Relaxed structures: Mg2AgCuSb2

In Mg2AgCuSb2, one Cu atom in 4 was replaced by Mn, Zn or Cd. All runs used one cell of 24 atoms, in which the atoms and the lattice relaxed.

Mn substituting for Cu in Mg2AgCuSb2 (R3m), 1 in 4, spin-polarized, relaxed in PBE (VASP):
{"group": "R3m", "cell": {"a": 9.083, "c": 22.285}, "sites": [["Ag", "3a", 0, 0, 0.3751], ["Ag", "9b", 0.1678, 0.3356, 0.709], ["Cu", "9b", 0.0014, 0.5007, 0.8751], ["Mg", "3a", 0, 0, 0.2473], ["Mg", "3a", 0, 0, 0.7493], ["Mg", "9b", 0.0009, 0.5005, 0.7533], ["Mg", "9b", 0.0047, 0.5023, 0.2487], ["Mn", "3a", 0, 0, 0.8739], ["Sb", "3a", 0, 0, 0.5033], ["Sb", "3a", 0, 0, 0.9933], ["Sb", "9b", 0, 0.5, 0.9956], ["Sb", "9b", 0.0038, 0.5019, 0.5043]]}

Zn substituting for Cu in Mg2AgCuSb2 (R3m), 1 in 4, relaxed in PBE (VASP):
{"group": "R3m", "cell": {"a": 9.132, "c": 22.349}, "sites": [["Ag", "3a", 0, 0, 0.1245], ["Ag", "9b", 0.0025, 0.5013, 0.1245], ["Cu", "9b", 0.167, 0.334, 0.9578], ["Mg", "3a", 0, 0, 0.2506], ["Mg", "3a", 0, 0, 0.7548], ["Mg", "9b", 0.0019, 0.501, 0.7474], ["Mg", "9b", 0.173, 0.3459, 0.5837], ["Sb", "3a", 0, 0, 0.5047], ["Sb", "3a", 0, 0, 0.9968], ["Sb", "9b", 0.0059, 0.503, 0.9966], ["Sb", "9b", 0.167, 0.3341, 0.8372], ["Zn", "3a", 0, 0, 0.6273]]}

Cd substituting for Cu in Mg2AgCuSb2 (R3m), 1 in 4, relaxed in PBE (VASP):
{"group": "R3m", "cell": {"a": 9.198, "c": 22.481}, "sites": [["Ag", "3a", 0, 0, 0.3762], ["Ag", "9b", 0.1682, 0.3365, 0.7088], ["Cd", "3a", 0, 0, 0.8708], ["Cu", "9b", 0.0018, 0.5009, 0.8759], ["Mg", "3a", 0, 0, 0.2503], ["Mg", "3a", 0, 0, 0.7396], ["Mg", "9b", 0.0191, 0.5095, 0.2505], ["Mg", "9b", 0.167, 0.334, 0.0862], ["Sb", "3a", 0, 0, 0.5034], ["Sb", "3a", 0, 0, 0.9989], ["Sb", "9b", 0.0013, 0.5006, 0.9964], ["Sb", "9b", 0.1754, 0.3508, 0.8359]]}
